Tetragonal MoWIr4In2 from first principles

MoWIr4In2 was built from WIr2Ga (P4/mmm) by making a 1 + 1 superlattice of W and Mo (110) planes, then replacing Ga by In.

How was it computed?
VASP relaxed the cell in r2SCAN, with PBE PAW potentials (Mo_sv, In_d, W_sv, Ir), a 450 eV cutoff, Gaussian smearing of 0.1 eV. That geometry also served for the hybrid HSE06 (VASP). A copy was also relaxed with the machine-learned potential PET-OMat-S.

Computing times, on virtual CPUs of a shared AMD EPYC server
Method | k-points | One run
r2SCAN (VASP) | 9×9×5 | not given
r2SCAN (GPAW) | 9×9×5 | 2.9 min on 8 CPUs
TM (VASP) | 9×9×5 | not given
LAK (VASP) | 9×9×5 | not given
HSE06 (VASP) | 8×8×4 | not given
PET-OMat-S | n/a | under 1 s on 1 CPU
One run is the wall time to compute the 8-atom cell from scratch, at fixed geometry with those k-points, plus any analysis of its bands, orbitals and charges, which differs between methods. HSE06 (VASP) takes its exact exchange from every second k-point along each axis.

HSE06 tends to make a metal's bands too wide and its moments too large, so a GGA is often nearer to measurement. The density of states is a broadened average over interpolated bands, and can be 20% or more from the value at the Fermi level itself.

Where are the atoms?
The crystal is tetragonal, P4/mmm (No. 123), with a = 4.065 Å, c = 7.679 Å. Its sites are In 1d (1/2, 1/2, 1/2), 1b (0, 0, 1/2); Mo 1c (1/2, 1/2, 0); W 1a (0, 0, 0); Ir 4i (0, 1/2, 0.234).

What is known of its stability?
At 0 K, PET-OMat-S finds no imaginary vibration in a supercell of 32 atoms.

What does the calculation predict?
Method | Formation energy (eV/atom) | Volume per atom (Å³) | Bulk modulus (GPa) | Density of states at E_F (states/eV per atom)
r2SCAN | −0.252 | 15.86 | n/a | 0.47
HSE06 | n/a | n/a | n/a | 0.34
PET-OMat-S | −0.202 | 16.15 | 228 | n/a

It has no band gap in r2SCAN, and the states at the Fermi level are mainly Ir d and Mo d. It has none in HSE06 either.